Relaxed structures: MgS2

Biaxial strain was applied to MgS2 in the (001) plane. Positive strain is tensile. The atoms and the rest of the lattice relaxed, so that the only stress is the imposed one.

MgS2 (Pa-3), relaxed in r2SCAN (VASP):
{"group": "Pa-3", "cell": {"a": 6.095}, "sites": [["Mg", "4a", 0, 0, 0], ["S", "8c", 0.0987, 0.5987, 0.9013]]}

MgS2 (Pa-3), relaxed in vdW-DF3-opt2 (Quantum ESPRESSO):
{"group": "Pa-3", "cell": {"a": 6.093}, "sites": [["Mg", "4a", 0, 0, 0], ["S", "8c", 0.1002, 0.6002, 0.8998]]}

MgS2 (Pa-3), -2% biaxial strain in the (001) plane, relaxed in r2SCAN (VASP):
{"group": "Pbca", "cell": {"a": 5.974, "b": 5.974, "c": 6.173}, "sites": [["Mg", "4a", 0, 0, 0], ["S", "8c", 0.0988, 0.5991, 0.9]]}

MgS2 (Pa-3), -2% biaxial strain in the (001) plane, relaxed in PBEsol (VASP):
{"group": "Pbca", "cell": {"a": 5.942, "b": 5.942, "c": 6.142}, "sites": [["Mg", "4a", 0, 0, 0], ["S", "8c", 0.0993, 0.5996, 0.899]]}

MgS2 (Pa-3), -2% biaxial strain in the (001) plane, relaxed in vdW-DF3-opt2 (Quantum ESPRESSO):
{"group": "Pbca", "cell": {"a": 5.972, "b": 5.972, "c": 6.17}, "sites": [["Mg", "4a", 0, 0, 0], ["S", "8c", 0.1001, 0.6004, 0.8983]]}

MgS2 (Pa-3), -1% biaxial strain in the (001) plane, relaxed in r2SCAN (VASP):
{"group": "Pbca", "cell": {"a": 6.035, "b": 6.035, "c": 6.133}, "sites": [["Mg", "4a", 0, 0, 0], ["S", "8c", 0.0988, 0.599, 0.9007]]}

MgS2 (Pa-3), -1% biaxial strain in the (001) plane, relaxed in PBEsol (VASP):
{"group": "Pbca", "cell": {"a": 6.002, "b": 6.002, "c": 6.101}, "sites": [["Mg", "4a", 0, 0, 0], ["S", "8c", 0.0994, 0.5995, 0.8998]]}

MgS2 (Pa-3), -1% biaxial strain in the (001) plane, relaxed in vdW-DF3-opt2 (Quantum ESPRESSO):
{"group": "Pbca", "cell": {"a": 6.033, "b": 6.033, "c": 6.131}, "sites": [["Mg", "4a", 0, 0, 0], ["S", "8c", 0.1002, 0.6003, 0.8991]]}

MgS2 (Pa-3), +1% biaxial strain in the (001) plane, relaxed in r2SCAN (VASP):
{"group": "Pbca", "cell": {"a": 6.059, "b": 6.157, "c": 6.157}, "sites": [["Mg", "4a", 0, 0, 0], ["S", "8c", 0.0982, 0.5986, 0.9016]]}

MgS2 (Pa-3), +1% biaxial strain in the (001) plane, relaxed in PBEsol (VASP):
{"group": "Pbca", "cell": {"a": 6.027, "b": 6.124, "c": 6.124}, "sites": [["Mg", "4a", 0, 0, 0], ["S", "8c", 0.0987, 0.5993, 0.9008]]}

MgS2 (Pa-3), +1% biaxial strain in the (001) plane, relaxed in vdW-DF3-opt2 (Quantum ESPRESSO):
{"group": "Pbca", "cell": {"a": 6.058, "b": 6.154, "c": 6.154}, "sites": [["Mg", "4a", 0, 0, 0], ["S", "8c", 0.0995, 0.6001, 0.9001]]}

MgS2 (Pa-3), +2% biaxial strain in the (001) plane, relaxed in r2SCAN (VASP):
{"group": "Pbca", "cell": {"a": 6.025, "b": 6.217, "c": 6.217}, "sites": [["Mg", "4a", 0, 0, 0], ["S", "8c", 0.0978, 0.5983, 0.9019]]}

MgS2 (Pa-3), +2% biaxial strain in the (001) plane, relaxed in PBEsol (VASP):
{"group": "Pbca", "cell": {"a": 5.992, "b": 6.184, "c": 6.184}, "sites": [["Mg", "4a", 0, 0, 0], ["S", "8c", 0.0981, 0.5991, 0.901]]}

MgS2 (Pa-3), +2% biaxial strain in the (001) plane, relaxed in vdW-DF3-opt2 (Quantum ESPRESSO):
{"group": "Pbca", "cell": {"a": 6.024, "b": 6.215, "c": 6.215}, "sites": [["Mg", "4a", 0, 0, 0], ["S", "8c", 0.099, 0.5999, 0.9003]]}

MgS2 (Pa-3), +2% biaxial strain in the (001) plane, other dimensions held, relaxed in r2SCAN (VASP):
{"group": "Pbca", "cell": {"a": 6.096, "b": 6.217, "c": 6.217}, "sites": [["Mg", "4a", 0, 0, 0], ["S", "8c", 0.0978, 0.598, 0.9022]]}

MgS2 (Pa-3), +2% biaxial strain in the (001) plane, other dimensions held, relaxed in PBEsol (VASP):
{"group": "Pbca", "cell": {"a": 6.063, "b": 6.184, "c": 6.184}, "sites": [["Mg", "4a", 0, 0, 0], ["S", "8c", 0.0982, 0.5987, 0.9014]]}

MgS2 (Pa-3), +2% biaxial strain in the (001) plane, other dimensions held, relaxed in vdW-DF3-opt2 (Quantum ESPRESSO):
{"group": "Pbca", "cell": {"a": 6.093, "b": 6.215, "c": 6.215}, "sites": [["Mg", "4a", 0, 0, 0], ["S", "8c", 0.099, 0.5995, 0.9007]]}
